Tetragonal Co4NiSi10 from first principles

The starting structure is that of CoSi2 (Fm-3m), with 1/5 of the Co replaced by Ni in one ordered arrangement.

Method
We optimised the atoms and lattice with plane-wave PBEsol in VASP, keeping the symmetry. For comparison we relaxed it with the machine-learned potential PET-OMat-S.

Computing times, on virtual CPUs of a shared server
Method | k-points | One run
PBEsol (VASP) | 8×8×8 | 3.7 min on 2 CPUs
PET-OMat-S | n/a | under 1 s on 1 CPU
One run is the wall time to compute the 15-atom cell from scratch, at fixed geometry with those k-points, plus any analysis of its bands, orbitals and charges, which differs between methods.

The density of states is a broadened average over interpolated bands, and can be 20% or more from the value at the Fermi level itself. The properties listed below are for a state with no moment on Co or Ni.

Structure
data_Co4NiSi10
_symmetry_space_group_name_H-M 'I4/mmm'
_symmetry_Int_Tables_number 139
_cell_length_a 3.761
_cell_length_b 3.761
_cell_length_c 26.625
_cell_angle_alpha 90
_cell_angle_beta 90
_cell_angle_gamma 90
loop_
_atom_site_label
_atom_site_fract_x
_atom_site_fract_y
_atom_site_fract_z
Si1 0 0.5 0.1503
Si2 0 0.5 0.25
Si3 0 0.5 0.0512
Co1 0 0 0.2
Co2 0 0 0.4005
Ni1 0 0 0

Properties
Property | PBEsol | PET-OMat-S
Formation energy (eV/atom) | −0.576 | −0.441
Volume per atom (Å³) | 12.55 | 12.85
Bulk modulus (GPa) | n/a | 166
Density of states within 0.4 eV of E_F (states/eV per atom) | 0.28 | n/a

It has no band gap in PBEsol, and the states at the Fermi level are mainly Co d and Si p.

Stability
At 0 K, PET-OMat-S finds no imaginary vibration in a supercell of 60 atoms.